Relaxed structures: YLuTa2O8

Hydrostatic pressure was applied to YLuTa2O8. The atoms and the lattice relaxed at each pressure.

YLuTa2O8 (P2), at 1.5 GPa, relaxed in PBEsol (VASP):
{"group": "P2", "cell": {"a": 5.054, "b": 5.349, "c": 5.232, "beta": 96.45}, "sites": [["Lu", "1a", 0, 0.2341, 0], ["O", "2e", 0.2483, 0.0776, 0.3401], ["O", "2e", 0.2486, 0.9276, 0.8479], ["O", "2e", 0.2626, 0.4382, 0.7419], ["O", "2e", 0.2645, 0.5576, 0.2386], ["Ta", "1c", 0.5, 0.6986, 0], ["Ta", "1d", 0.5, 0.3009, 0.5], ["Y", "1b", 0, 0.7645, 0.5]]}

YLuTa2O8 (P2), at 3 GPa, relaxed in PBEsol (VASP):
{"group": "P2", "cell": {"a": 5.043, "b": 5.322, "c": 5.22, "beta": 96.38}, "sites": [["Lu", "1a", 0, 0.2352, 0], ["O", "2e", 0.2489, 0.0752, 0.3387], ["O", "2e", 0.2492, 0.93, 0.8463], ["O", "2e", 0.262, 0.4394, 0.7401], ["O", "2e", 0.2634, 0.5561, 0.2366], ["Ta", "1c", 0.5, 0.7001, 0], ["Ta", "1d", 0.5, 0.2993, 0.5], ["Y", "1b", 0, 0.7638, 0.5]]}

YLuTa2O8 (P2), at 4.5 GPa, relaxed in PBEsol (VASP):
{"group": "P2", "cell": {"a": 5.032, "b": 5.298, "c": 5.208, "beta": 96.29}, "sites": [["Lu", "1a", 0, 0.2361, 0], ["O", "2e", 0.2494, 0.0731, 0.3372], ["O", "2e", 0.2497, 0.9321, 0.8447], ["O", "2e", 0.2615, 0.4405, 0.7387], ["O", "2e", 0.2625, 0.555, 0.2349], ["Ta", "1c", 0.5, 0.7015, 0], ["Ta", "1d", 0.5, 0.2978, 0.5], ["Y", "1b", 0, 0.7632, 0.5]]}
